InGaNBi (P3m1)

The starting structure is that of GaN (P6_3mc), with half of the Ga replaced by In and half of the N replaced by Bi in one ordered arrangement.

How was it computed?
Structure relaxed by rev-vdW-DF2 in the program VASP. Also run on that structure: r2SCAN+rVV10 (VASP).

Computing times, on virtual CPUs of a shared server
Method | k-points | One run
rev-vdW-DF2 (VASP) | 13×13×4 | 2 min on 1 CPU
r2SCAN+rVV10 (VASP) | 13×13×4 | 8.3 min on 1 CPU
One run is the wall time to compute the 4-atom cell from scratch, at fixed geometry with those k-points, plus any analysis of its bands, orbitals and charges, which differs between methods.

A machine-learned potential finds that this structure, once disturbed, distorts and gains at least 19 meV per atom. The density of states is a broadened average over interpolated bands, and can be 20% or more from the value at the Fermi level itself. The Fermi velocity is from interpolated bands, which at times puts it 10 to 20% too low. The k-mesh alone can make changes of about 3% in the density of states, so its trend here is hardly resolved.

What does the calculation predict?
Method | Formation energy (eV/atom) | Volume per atom (Å³) | Density of states at E_F (states/eV per atom) | Mean Fermi velocity (10⁵ m/s)
rev-vdW-DF2 | 0.121 | 23.23 | 0.20 | 9.5
r2SCAN+rVV10 | n/a | n/a | 0.19 | 10.3

It has no band gap in rev-vdW-DF2.

What is known of its stability?
In rev-vdW-DF2 it is unstable against its elements.

Where are the atoms?
The crystal is trigonal (P3m1). Its primitive cell in JSON:
{"lattice_angstrom": [[1.729, 2.9948, 0.0], [1.729, -2.9948, 0.0], [0.0, 0.0, -8.9742]], "species": ["N", "Ga", "In", "Bi"], "fractional": [[0.6667, 0.3333, 0.3605], [0.6667, 0.3333, 0.1457], [0.0, 0.0, 0.457], [0.0, 0.0, 0.7867]]}